Relaxed structures: Si5CGe4

The amount of Ga in Si5CGe4 was varied, by putting it in place of one Si atom (site 3 of 3) in cells of 20 and 10 atoms. In each cell the atoms and the lattice relaxed.

Ga substituting for Si (site 3 of 3) in Si5CGe4 (I-4m2), 10% Ga, relaxed in PBE (Quantum ESPRESSO):
{"group": "C222", "cell": {"a": 5.31, "b": 27.369, "c": 5.31}, "sites": [["C", "4k", 0.25, 0.25, 0.251], ["Ga", "2a", 0, 0, 0], ["Ge", "8l", 0.2478, 0.4446, 0.2525], ["Ge", "8l", 0.2484, 0.1615, 0.7522], ["Si", "2c", 0, 0.5, 0.5], ["Si", "4g", 0, 0.215, 0], ["Si", "4g", 0, 0.3915, 0], ["Si", "4h", 0, 0.1087, 0.5], ["Si", "4h", 0, 0.2857, 0.5]]}

Ga substituting for Si (site 3 of 3) in Si5CGe4 (I-4m2), 20% Ga, relaxed in PBE (Quantum ESPRESSO):
10
Lattice="0 -3.7328 0 -3.7328 0 0 1.8664 -1.8664 -13.9745" pbc="T T T"
Ge 0 -1.866 -12.323
Si 0 -3.733 -10.875
Ge -1.866 -3.733 -9.411
Si -1.866 -1.866 -7.955
C 0 -1.866 -6.987
Si 0 -3.733 -6.02
Ge -1.866 -3.733 -4.563
Si -1.866 -1.866 -3.1
Ge 0 -1.866 -1.652
Ga 0 0 0
